Relaxed structures: Mg2ZrPt3

In Mg2ZrPt3, one Zr atom in 4 was replaced by Sc or Hf. All runs used one cell of 24 atoms, in which the atoms and the lattice relaxed.

Mg2ZrPt3 (P4/mmm), relaxed in r2SCAN (our DFT code):
{"group": "P4/mmm", "cell": {"a": 3.077, "c": 10.431}, "sites": [["Mg", "2g", 0, 0, 0.342], ["Pt", "1d", 0.5, 0.5, 0.5], ["Pt", "2h", 0.5, 0.5, 0.1789], ["Zr", "1a", 0, 0, 0]]}

Mg2ZrPt3 (P4/mmm), relaxed in PBEsol (our DFT code):
{"group": "P4/mmm", "cell": {"a": 3.034, "c": 10.552}, "sites": [["Mg", "2g", 0, 0, 0.3413], ["Pt", "1d", 0.5, 0.5, 0.5], ["Pt", "2h", 0.5, 0.5, 0.1781], ["Zr", "1a", 0, 0, 0]]}

Mg2ZrPt3 (P4/mmm), relaxed in mBEEF (VASP):
{"group": "P4/mmm", "cell": {"a": 3.052, "c": 10.342}, "sites": [["Mg", "2g", 0, 0, 0.3421], ["Pt", "1d", 0.5, 0.5, 0.5], ["Pt", "2h", 0.5, 0.5, 0.1786], ["Zr", "1a", 0, 0, 0]]}

Sc substituting for Zr in Mg2ZrPt3 (P4/mmm), 1 in 4, relaxed in r2SCAN (our DFT code):
{"group": "I4/mmm", "cell": {"a": 6.149, "c": 20.843}, "sites": [["Mg", "4e", 0, 0, 0.1709], ["Mg", "4e", 0, 0, 0.3301], ["Mg", "8g", 0, 0.5, 0.1707], ["Pt", "8f", 0.25, 0.25, 0.25], ["Pt", "16m", 0.2484, 0.2484, 0.0883], ["Sc", "2a", 0, 0, 0], ["Zr", "2b", 0, 0, 0.5], ["Zr", "4c", 0, 0.5, 0]]}

Sc substituting for Zr in Mg2ZrPt3 (P4/mmm), 1 in 4, relaxed in PBEsol (our DFT code):
{"group": "I4/mmm", "cell": {"a": 6.08, "c": 21.0}, "sites": [["Mg", "4e", 0, 0, 0.1708], ["Mg", "4e", 0, 0, 0.3304], ["Mg", "8g", 0, 0.5, 0.1704], ["Pt", "8f", 0.25, 0.25, 0.25], ["Pt", "16m", 0.2481, 0.2481, 0.0879], ["Sc", "2a", 0, 0, 0], ["Zr", "2b", 0, 0, 0.5], ["Zr", "4c", 0, 0.5, 0]]}

Sc substituting for Zr in Mg2ZrPt3 (P4/mmm), 1 in 4, relaxed in mBEEF (VASP):
{"group": "I4/mmm", "cell": {"a": 6.092, "c": 20.726}, "sites": [["Mg", "4e", 0, 0, 0.1707], ["Mg", "4e", 0, 0, 0.3298], ["Mg", "8g", 0, 0.5, 0.1706], ["Pt", "8f", 0.25, 0.25, 0.25], ["Pt", "16m", 0.2492, 0.2492, 0.0885], ["Sc", "2a", 0, 0, 0], ["Zr", "2b", 0, 0, 0.5], ["Zr", "4c", 0, 0.5, 0]]}

Hf substituting for Zr in Mg2ZrPt3 (P4/mmm), 1 in 4, relaxed in r2SCAN (our DFT code):
{"group": "I4/mmm", "cell": {"a": 6.218, "c": 20.517}, "sites": [["Hf", "2a", 0, 0, 0], ["Mg", "4e", 0, 0, 0.1717], ["Mg", "4e", 0, 0, 0.3292], ["Mg", "8g", 0, 0.5, 0.1712], ["Pt", "8f", 0.25, 0.25, 0.25], ["Pt", "16m", 0.2481, 0.2481, 0.0885], ["Zr", "2b", 0, 0, 0.5], ["Zr", "4c", 0, 0.5, 0]]}

Hf substituting for Zr in Mg2ZrPt3 (P4/mmm), 1 in 4, relaxed in PBEsol (our DFT code):
{"group": "I4/mmm", "cell": {"a": 6.079, "c": 21.018}, "sites": [["Hf", "2a", 0, 0, 0], ["Mg", "4e", 0, 0, 0.171], ["Mg", "4e", 0, 0, 0.3299], ["Mg", "8g", 0, 0.5, 0.1705], ["Pt", "8f", 0.25, 0.25, 0.25], ["Pt", "16m", 0.2485, 0.2485, 0.0884], ["Zr", "2b", 0, 0, 0.5], ["Zr", "4c", 0, 0.5, 0]]}

Hf substituting for Zr in Mg2ZrPt3 (P4/mmm), 1 in 4, relaxed in mBEEF (VASP):
{"group": "I4/mmm", "cell": {"a": 6.136, "c": 20.489}, "sites": [["Hf", "2a", 0, 0, 0], ["Mg", "4e", 0, 0, 0.1716], ["Mg", "4e", 0, 0, 0.3296], ["Mg", "8g", 0, 0.5, 0.171], ["Pt", "8f", 0.25, 0.25, 0.25], ["Pt", "16m", 0.2476, 0.2476, 0.0883], ["Zr", "2b", 0, 0, 0.5], ["Zr", "4c", 0, 0.5, 0]]}
